Relaxed structures: Bi2FeAlO6

Shear strain was applied to Bi2FeAlO6 between [1-100] and [0001]. The strain is the decrease of the right angle between them, in hundredths of a radian. Only the atoms relaxed in the strained cells.

Bi2FeAlO6 (R3), +2.25% shear strain between [1-100] and [0001], spin-polarized, relaxed in PBEsol (VASP):
10
Lattice="-1.6311 -4.5365 -2.737 3.1096 -4.4831 0 -1.6311 -4.5365 2.737" pbc="T T T"
O -0.163 -6.21 -2.401
O -1.166 -8.386 -1.164
O 1.481 -8.37 -0.351
Bi -0.178 -13.441 0.009
Fe -0.127 -9.81 0.003
Bi -0.091 -6.722 -0.008
Al -0.038 -2.942 -0.002
O 2.071 -6.146 1.094
O -2.088 -6.216 1.292
O -0.56 -8.402 1.528

Bi2FeAlO6 (R3), +4.5% shear strain between [1-100] and [0001], spin-polarized, relaxed in PBEsol (VASP):
10
Lattice="-1.6819 -4.5543 -2.737 3.0588 -4.4476 0 -1.6819 -4.5543 2.737" pbc="T T T"
Bi 1.325 -8.887 -2.718
O -0.218 -6.229 -2.407
O -1.242 -8.384 -1.159
O 1.404 -8.352 -0.346
Fe -0.256 -9.814 0.007
Bi -0.182 -6.724 -0.016
Al -0.078 -2.943 -0.005
O 2.013 -6.102 1.087
O -2.157 -6.24 1.292
O -0.652 -8.416 1.528

Bi2FeAlO6 (R3), +6.75% shear strain between [1-100] and [0001], spin-polarized, relaxed in PBEsol (VASP):
10
Lattice="-1.7327 -4.5721 -2.737 3.008 -4.412 0 -1.7327 -4.5721 2.737" pbc="T T T"
Bi 1.198 -8.87 -2.708
O -0.272 -6.247 -2.414
O -1.314 -8.383 -1.157
O 1.328 -8.332 -0.34
Fe -0.386 -9.821 0.011
Bi -0.274 -6.725 -0.022
Al -0.118 -2.944 -0.008
O 1.957 -6.059 1.083
O -2.227 -6.264 1.293
O -0.745 -8.428 1.526
